VFeNi6 (Cmmm)

VFeNi6 was derived from MnFeNi6 (Cmmm; itself made from Ni3Fe by substitution) by replacing Mn by V.

We optimised the atoms and lattice with plane-wave PBEsol, keeping the symmetry. For comparison we relaxed it with the machine-learned potential SevenNet-0.

Computing times, on virtual CPUs of a shared Intel Xeon (Granite Rapids) server
Method | k-points | One run
PBEsol | 5×5×9 | 1.7 min on 12 CPUs
SevenNet-0 | n/a | under 1 s on 1 CPU
One run is the wall time to compute the 16-atom cell from scratch, at fixed geometry with those k-points, plus any analysis of its bands, orbitals and charges, which differs between methods.

The density of states is a broadened average over interpolated bands, and can be 20% or more from the value at the Fermi level itself. Bulk VFeNi6 was computed with parallel spins. At its relaxed geometry under PBEsol, one antiparallel start ends within 15 meV per magnetic atom, so the true order is left open.

Orthorhombic, Cmmm (No. 65), with a = 6.996 Å, b = 14.004 Å, c = 3.497 Å
V 4i (0, 0.3751, 0)
Fe 4i (0, 0.1247, 0)
Ni 4e (1/4, 1/4, 0), 8q (0.252, 0.1252, 1/2), 4j (0, 0.2509, 1/2), 4g (0.252, 0, 0), 2c (0, 1/2, 1/2), 2d (0, 0, 1/2)

At 0 K, SevenNet-0 finds no imaginary vibration in a supercell of 32 atoms.

Property | PBEsol | SevenNet-0
Formation energy (eV/atom) | −0.155 | −0.130
Spin moment per atom (μB) | 0.59 | n/a
Volume per atom (Å³) | 10.71 | 11.05
Bulk modulus (GPa) | n/a | 164
Density of states within 0.4 eV of E_F (states/eV per atom) | 0.90 | n/a

It has no band gap in PBEsol, and the states at the Fermi level are mainly Ni d and Fe d.